Relaxed structures: Sc2PdCuAl4

In Sc2PdCuAl4, one Sc atom in 8 (next to 10 Al and 3 Cu) was replaced by Ti, Zr or Nb. All runs used one cell of 32 atoms, in which the atoms and the lattice relaxed.

Sc2PdCuAl4 (Amm2), relaxed in PBEsol:
{"group": "Amm2", "cell": {"a": 6.624, "b": 4.13, "c": 9.661}, "sites": [["Al", "4c", 0.2037, 0, 0.288], ["Al", "4c", 0.3028, 0, 0.5627], ["Cu", "2b", 0.5, 0, 0.1328], ["Pd", "2a", 0, 0, 0.7182], ["Sc", "2a", 0, 0, 0.9988], ["Sc", "2b", 0.5, 0, 0.8527]]}

Sc2PdCuAl4 (Amm2), relaxed in HSE06:
{"group": "Amm2", "cell": {"a": 6.654, "b": 4.164, "c": 9.719}, "sites": [["Al", "4c", 0.2023, 0, 0.2878], ["Al", "4c", 0.3025, 0, 0.563], ["Cu", "2b", 0.5, 0, 0.133], ["Pd", "2a", 0, 0, 0.718], ["Sc", "2a", 0, 0, 0.9988], ["Sc", "2b", 0.5, 0, 0.8525]]}

Sc2PdCuAl4 (Amm2), relaxed in HSEsol:
{"group": "Amm2", "cell": {"a": 6.608, "b": 4.133, "c": 9.649}, "sites": [["Al", "4c", 0.2029, 0, 0.2874], ["Al", "4c", 0.3024, 0, 0.5634], ["Cu", "2b", 0.5, 0, 0.1326], ["Pd", "2a", 0, 0, 0.7184], ["Sc", "2a", 0, 0, 0.9987], ["Sc", "2b", 0.5, 0, 0.8527]]}

Ti substituting for Sc (next to 10 Al and 3 Cu) in Sc2PdCuAl4 (Amm2), 1 in 8, relaxed in r2SCAN:
{"group": "Cmm2", "cell": {"a": 8.271, "b": 13.253, "c": 9.672}, "sites": [["Al", "4e", 0, 0.0982, 0.4336], ["Al", "4e", 0, 0.1479, 0.7138], ["Al", "4e", 0, 0.3516, 0.7117], ["Al", "4e", 0, 0.4023, 0.4362], ["Al", "8f", 0.2448, 0.1466, 0.2104], ["Al", "8f", 0.2481, 0.0978, 0.9387], ["Cu", "2a", 0, 0, 0.8721], ["Cu", "2b", 0, 0.5, 0.8671], ["Cu", "4d", 0.2486, 0, 0.3661], ["Pd", "4c", 0.25, 0.25, 0.783], ["Pd", "4e", 0, 0.2521, 0.2819], ["Sc", "2b", 0, 0.5, 0.1461], ["Sc", "4c", 0.25, 0.25, 0.5015], ["Sc", "4d", 0.2497, 0.5, 0.6472], ["Sc", "4e", 0, 0.252, 0.0023], ["Ti", "2a", 0, 0, 0.1476]]}

Ti substituting for Sc (next to 10 Al and 3 Cu) in Sc2PdCuAl4 (Amm2), 1 in 8, relaxed in PBEsol:
{"group": "Cmm2", "cell": {"a": 8.239, "b": 13.179, "c": 9.635}, "sites": [["Al", "4e", 0, 0.0986, 0.4346], ["Al", "4e", 0, 0.1474, 0.7125], ["Al", "4e", 0, 0.352, 0.7109], ["Al", "4e", 0, 0.4019, 0.4371], ["Al", "8f", 0.245, 0.1464, 0.2099], ["Al", "8f", 0.2483, 0.0982, 0.9393], ["Cu", "2a", 0, 0, 0.8726], ["Cu", "2b", 0, 0.5, 0.8679], ["Cu", "4d", 0.2486, 0, 0.3668], ["Pd", "4c", 0.25, 0.25, 0.7824], ["Pd", "4e", 0, 0.252, 0.2813], ["Sc", "2b", 0, 0.5, 0.1469], ["Sc", "4c", 0.25, 0.25, 0.501], ["Sc", "4d", 0.2496, 0.5, 0.6477], ["Sc", "4e", 0, 0.2516, 0.0017], ["Ti", "2a", 0, 0, 0.1482]]}

Ti substituting for Sc (next to 10 Al and 3 Cu) in Sc2PdCuAl4 (Amm2), 1 in 8, relaxed in HSE06:
{"group": "Cmm2", "cell": {"a": 8.298, "b": 13.227, "c": 9.696}, "sites": [["Al", "4e", 0, 0.0988, 0.4347], ["Al", "4e", 0, 0.1481, 0.7132], ["Al", "4e", 0, 0.3513, 0.7105], ["Al", "4e", 0, 0.4017, 0.4366], ["Al", "8f", 0.2444, 0.1466, 0.2095], ["Al", "8f", 0.2477, 0.0982, 0.9394], ["Cu", "2a", 0, 0, 0.8729], ["Cu", "2b", 0, 0.5, 0.8672], ["Cu", "4d", 0.2484, 0, 0.3666], ["Pd", "4c", 0.25, 0.25, 0.7828], ["Pd", "4e", 0, 0.252, 0.2815], ["Sc", "2b", 0, 0.5, 0.1464], ["Sc", "4c", 0.25, 0.25, 0.5011], ["Sc", "4d", 0.2494, 0.5, 0.648], ["Sc", "4e", 0, 0.2526, 0.0016], ["Ti", "2a", 0, 0, 0.1493]]}

Ti substituting for Sc (next to 10 Al and 3 Cu) in Sc2PdCuAl4 (Amm2), 1 in 8, relaxed in HSEsol:
{"group": "Cmm2", "cell": {"a": 8.239, "b": 13.129, "c": 9.628}, "sites": [["Al", "4e", 0, 0.0988, 0.4344], ["Al", "4e", 0, 0.1478, 0.7137], ["Al", "4e", 0, 0.3516, 0.711], ["Al", "4e", 0, 0.4016, 0.4362], ["Al", "8f", 0.2446, 0.1463, 0.21], ["Al", "8f", 0.2479, 0.0983, 0.939], ["Cu", "2a", 0, 0, 0.8735], ["Cu", "2b", 0, 0.5, 0.8677], ["Cu", "4d", 0.2485, 0, 0.3671], ["Pd", "4c", 0.25, 0.25, 0.7824], ["Pd", "4e", 0, 0.2518, 0.281], ["Sc", "2b", 0, 0.5, 0.1462], ["Sc", "4c", 0.25, 0.25, 0.5011], ["Sc", "4d", 0.2494, 0.5, 0.6478], ["Sc", "4e", 0, 0.2524, 0.0016], ["Ti", "2a", 0, 0, 0.1489]]}

Zr substituting for Sc (next to 10 Al and 3 Cu) in Sc2PdCuAl4 (Amm2), 1 in 8, relaxed in r2SCAN:
{"group": "Cmm2", "cell": {"a": 8.304, "b": 13.269, "c": 9.707}, "sites": [["Al", "4e", 0, 0.0983, 0.4369], ["Al", "4e", 0, 0.1485, 0.712], ["Al", "4e", 0, 0.3515, 0.7117], ["Al", "4e", 0, 0.4015, 0.4359], ["Al", "8f", 0.2493, 0.098, 0.9382], ["Al", "8f", 0.2499, 0.148, 0.2118], ["Cu", "2a", 0, 0, 0.866], ["Cu", "2b", 0, 0.5, 0.8663], ["Cu", "4d", 0.2499, 0.5, 0.3675], ["Pd", "4c", 0.25, 0.25, 0.7831], ["Pd", "4e", 0, 0.2496, 0.2814], ["Sc", "2b", 0, 0.5, 0.1456], ["Sc", "4c", 0.25, 0.25, 0.5021], ["Sc", "4d", 0.2491, 0.5, 0.6474], ["Sc", "4e", 0, 0.2507, 0.0012], ["Zr", "2a", 0, 0, 0.1482]]}

Zr substituting for Sc (next to 10 Al and 3 Cu) in Sc2PdCuAl4 (Amm2), 1 in 8, relaxed in PBEsol:
{"group": "Cmm2", "cell": {"a": 8.269, "b": 13.193, "c": 9.671}, "sites": [["Al", "4e", 0, 0.0987, 0.4376], ["Al", "4e", 0, 0.148, 0.7112], ["Al", "4e", 0, 0.3519, 0.7109], ["Al", "4e", 0, 0.4011, 0.4367], ["Al", "8f", 0.2493, 0.0984, 0.9389], ["Al", "8f", 0.25, 0.3523, 0.2111], ["Cu", "2a", 0, 0, 0.8669], ["Cu", "2b", 0, 0.5, 0.867], ["Cu", "4d", 0.25, 0.5, 0.368], ["Pd", "4c", 0.25, 0.25, 0.7826], ["Pd", "4e", 0, 0.2495, 0.2809], ["Sc", "2b", 0, 0.5, 0.1461], ["Sc", "4c", 0.25, 0.25, 0.5016], ["Sc", "4d", 0.2491, 0.5, 0.6478], ["Sc", "4e", 0, 0.2505, 0.0006], ["Zr", "2a", 0, 0, 0.1486]]}

Zr substituting for Sc (next to 10 Al and 3 Cu) in Sc2PdCuAl4 (Amm2), 1 in 8, relaxed in HSE06:
{"group": "Cmm2", "cell": {"a": 8.335, "b": 13.241, "c": 9.731}, "sites": [["Al", "4e", 0, 0.0989, 0.4372], ["Al", "4e", 0, 0.1487, 0.7112], ["Al", "4e", 0, 0.3512, 0.7107], ["Al", "4e", 0, 0.4009, 0.4365], ["Al", "8f", 0.2488, 0.0985, 0.9392], ["Al", "8f", 0.2496, 0.1481, 0.211], ["Cu", "2a", 0, 0, 0.8665], ["Cu", "2b", 0, 0.5, 0.8667], ["Cu", "4d", 0.2499, 0.5, 0.3679], ["Pd", "4c", 0.25, 0.25, 0.7829], ["Pd", "4e", 0, 0.2496, 0.2809], ["Sc", "2b", 0, 0.5, 0.146], ["Sc", "4c", 0.25, 0.25, 0.5017], ["Sc", "4d", 0.2487, 0.5, 0.6481], ["Sc", "4e", 0, 0.251, 0.0005], ["Zr", "2a", 0, 0, 0.149]]}

Zr substituting for Sc (next to 10 Al and 3 Cu) in Sc2PdCuAl4 (Amm2), 1 in 8, relaxed in HSEsol:
{"group": "Cmm2", "cell": {"a": 8.276, "b": 13.145, "c": 9.664}, "sites": [["Al", "4e", 0, 0.099, 0.437], ["Al", "4e", 0, 0.1484, 0.7117], ["Al", "4e", 0, 0.3515, 0.7112], ["Al", "4e", 0, 0.4008, 0.436], ["Al", "8f", 0.249, 0.0986, 0.9387], ["Al", "8f", 0.2498, 0.1479, 0.2115], ["Cu", "2a", 0, 0, 0.867], ["Cu", "2b", 0, 0.5, 0.8672], ["Cu", "4d", 0.25, 0.5, 0.3684], ["Pd", "4c", 0.25, 0.25, 0.7825], ["Pd", "4e", 0, 0.2495, 0.2804], ["Sc", "2b", 0, 0.5, 0.1457], ["Sc", "4c", 0.25, 0.25, 0.5018], ["Sc", "4d", 0.2488, 0.5, 0.6478], ["Sc", "4e", 0, 0.2509, 0.0006], ["Zr", "2a", 0, 0, 0.1487]]}

Nb substituting for Sc (next to 10 Al and 3 Cu) in Sc2PdCuAl4 (Amm2), 1 in 8, relaxed in r2SCAN:
{"group": "Cmm2", "cell": {"a": 8.267, "b": 13.197, "c": 9.704}, "sites": [["Al", "4e", 0, 0.0983, 0.434], ["Al", "4e", 0, 0.1482, 0.7126], ["Al", "4e", 0, 0.3521, 0.7106], ["Al", "4e", 0, 0.402, 0.4357], ["Al", "8f", 0.2446, 0.146, 0.2101], ["Al", "8f", 0.2469, 0.0974, 0.9397], ["Cu", "2a", 0, 0, 0.8696], ["Cu", "2b", 0, 0.5, 0.8678], ["Cu", "4d", 0.249, 0, 0.368], ["Nb", "2a", 0, 0, 0.1491], ["Pd", "4c", 0.25, 0.25, 0.7835], ["Pd", "4e", 0, 0.2518, 0.2808], ["Sc", "2b", 0, 0.5, 0.1452], ["Sc", "4c", 0.25, 0.25, 0.502], ["Sc", "4d", 0.2491, 0.5, 0.6479], ["Sc", "4e", 0, 0.2536, 0.0016]]}

Nb substituting for Sc (next to 10 Al and 3 Cu) in Sc2PdCuAl4 (Amm2), 1 in 8, relaxed in PBEsol:
{"group": "Cmm2", "cell": {"a": 8.23, "b": 13.129, "c": 9.667}, "sites": [["Al", "4e", 0, 0.0987, 0.4347], ["Al", "4e", 0, 0.1477, 0.7114], ["Al", "4e", 0, 0.3525, 0.71], ["Al", "4e", 0, 0.4017, 0.4366], ["Al", "8f", 0.2448, 0.1458, 0.2096], ["Al", "8f", 0.2472, 0.0978, 0.9403], ["Cu", "2a", 0, 0, 0.8699], ["Cu", "2b", 0, 0.5, 0.8684], ["Cu", "4d", 0.2489, 0, 0.3685], ["Nb", "2a", 0, 0, 0.1493], ["Pd", "4c", 0.25, 0.25, 0.7831], ["Pd", "4e", 0, 0.2518, 0.2803], ["Sc", "2b", 0, 0.5, 0.1457], ["Sc", "4c", 0.25, 0.25, 0.5017], ["Sc", "4d", 0.249, 0.5, 0.6482], ["Sc", "4e", 0, 0.2531, 0.0011]]}

Nb substituting for Sc (next to 10 Al and 3 Cu) in Sc2PdCuAl4 (Amm2), 1 in 8, relaxed in HSE06:
{"group": "Cmm2", "cell": {"a": 8.301, "b": 13.145, "c": 9.737}, "sites": [["Al", "4e", 0, 0.0988, 0.4347], ["Al", "4e", 0, 0.1484, 0.7121], ["Al", "4e", 0, 0.352, 0.7093], ["Al", "4e", 0, 0.4013, 0.4359], ["Al", "8f", 0.2442, 0.1458, 0.2091], ["Al", "8f", 0.2465, 0.0979, 0.9404], ["Cu", "2a", 0, 0, 0.8712], ["Cu", "2b", 0, 0.5, 0.8685], ["Cu", "4d", 0.2489, 0, 0.3691], ["Nb", "2a", 0, 0, 0.1507], ["Pd", "4c", 0.25, 0.25, 0.783], ["Pd", "4e", 0, 0.2514, 0.2799], ["Sc", "2b", 0, 0.5, 0.1455], ["Sc", "4c", 0.25, 0.25, 0.5016], ["Sc", "4d", 0.2487, 0.5, 0.6488], ["Sc", "4e", 0, 0.2543, 0.0008]]}

Nb substituting for Sc (next to 10 Al and 3 Cu) in Sc2PdCuAl4 (Amm2), 1 in 8, relaxed in HSEsol:
{"group": "Cmm2", "cell": {"a": 8.237, "b": 13.053, "c": 9.668}, "sites": [["Al", "4e", 0, 0.0988, 0.4344], ["Al", "4e", 0, 0.148, 0.7125], ["Al", "4e", 0, 0.3523, 0.7099], ["Al", "4e", 0, 0.4012, 0.4354], ["Al", "8f", 0.2446, 0.1455, 0.2097], ["Al", "8f", 0.2467, 0.0979, 0.94], ["Cu", "2a", 0, 0, 0.8716], ["Cu", "2b", 0, 0.5, 0.869], ["Cu", "4d", 0.2489, 0, 0.3695], ["Nb", "2a", 0, 0, 0.1503], ["Pd", "4c", 0.25, 0.25, 0.7826], ["Pd", "4e", 0, 0.2512, 0.2794], ["Sc", "2b", 0, 0.5, 0.1452], ["Sc", "4c", 0.25, 0.25, 0.5017], ["Sc", "4d", 0.2487, 0.5, 0.6485], ["Sc", "4e", 0, 0.2541, 0.0009]]}
